Co7Cu (C2/m)

The starting structure is that of Fe3Ni (I4/mmm), with Ni replaced by equal parts of Co and Cu and Fe replaced by Co in one ordered arrangement.

Structure relaxed by PBEsol in the program GPAW. Relaxed separately: the machine-learned potential MACE-MPA-0.

Computing times, on virtual CPUs of a shared AMD EPYC server
Method | k-points | One run
PBEsol (GPAW) | 12×12×6 | 9 min on 8 CPUs
MACE-MPA-0 | n/a | under 1 s on 1 CPU
One run is the wall time to compute the 8-atom cell from scratch, at fixed geometry with those k-points, plus any analysis of its bands, orbitals and charges, which differs between methods.

The density of states is a broadened average over interpolated bands, and can be 20% or more from the value at the Fermi level itself. Bulk Co7Cu was computed with parallel spins. At its relaxed geometry under PBEsol, one antiparallel start ends about 175 meV per magnetic atom higher, and no other order was tried. The k-mesh alone can make changes of about 3% in the density of states, so its trend here is hardly resolved.

data_Co7Cu
_symmetry_space_group_name_H-M 'C2/m'
_symmetry_Int_Tables_number 12
_cell_length_a 7.77
_cell_length_b 3.497
_cell_length_c 6.98
_cell_angle_alpha 90
_cell_angle_beta 116.6
_cell_angle_gamma 90
loop_
_atom_site_label
_atom_site_fract_x
_atom_site_fract_y
_atom_site_fract_z
Co1 0.5004 0 0.2481
Co2 0.2482 0 0.3709
Co3 0.7476 0 0.1205
Co4 0 0 0
Cu1 0 0 0.5

At 0 K, MACE-MPA-0 finds no imaginary vibration in a supercell of 32 atoms. In PBEsol it is unstable against its elements.

Formation energy (eV/atom): PBEsol gives 0.067, MACE-MPA-0 gives 0.061
Spin moment per atom (μB): PBEsol gives 1.42
Volume per atom (Å³): PBEsol gives 10.60, MACE-MPA-0 gives 11.05
Bulk modulus (GPa): MACE-MPA-0 gives 189
Density of states at E_F (states/eV per atom): PBEsol gives 1.08

It has no band gap in PBEsol, and the states at the Fermi level are mainly Co d.